Relaxed structures: NaLi7O4

Shear strain was applied to NaLi7O4 between [110] and [001]. The strain is the decrease of the right angle between them, in hundredths of a radian. Only the atoms relaxed in the strained cells.

NaLi7O4 (P-43m), +1.5% shear strain between [110] and [001], relaxed in PBE (VASP):
{"group": "Cm", "cell": {"a": 6.763, "b": 6.763, "c": 4.782, "beta": 90.86}, "sites": [["Li", "2a", 0.2485, 0, 0.7504], ["Li", "2a", 0.2486, 0.5, 0.2504], ["Li", "2a", 0.2491, 0, 0.2503], ["Li", "4b", 0.0019, 0.2532, 0.7494], ["Li", "4b", 0.4988, 0.2504, 0.2496], ["Na", "2a", 0.2552, 0.5, 0.7506], ["O", "2a", 0.012, 0, 0.4862], ["O", "2a", 0.4886, 0, 0.4901], ["O", "4b", 0.2482, 0.2381, 0.0119]]}

NaLi7O4 (P-43m), +3% shear strain between [110] and [001], relaxed in PBE (VASP):
{"group": "Cm", "cell": {"a": 6.764, "b": 6.763, "c": 4.783, "beta": 91.72}, "sites": [["Li", "2a", 0.2517, 0, 0.7489], ["Li", "2a", 0.2529, 0, 0.248], ["Li", "2a", 0.2533, 0.5, 0.7479], ["Li", "4b", 0.0025, 0.2509, 0.7517], ["Li", "4b", 0.4958, 0.2562, 0.2527], ["Na", "2a", 0.2395, 0.5, 0.247], ["O", "2a", 0.0104, 0, 0.5083], ["O", "2a", 0.4881, 0, 0.5157], ["O", "4b", 0.2538, 0.2378, 0.9877]]}

NaLi7O4 (P-43m), +4.5% shear strain between [110] and [001], relaxed in PBE (VASP):
{"group": "Cm", "cell": {"a": 6.765, "b": 6.763, "c": 4.784, "beta": 92.58}, "sites": [["Li", "2a", 0.2527, 0, 0.747], ["Li", "2a", 0.2537, 0, 0.245], ["Li", "2a", 0.2557, 0.5, 0.745], ["Li", "4b", 0.004, 0.2514, 0.7542], ["Li", "4b", 0.493, 0.2585, 0.2568], ["Na", "2a", 0.2341, 0.5, 0.2431], ["O", "2a", 0.0091, 0, 0.5072], ["O", "2a", 0.4883, 0, 0.5168], ["O", "4b", 0.2563, 0.2373, 0.987]]}
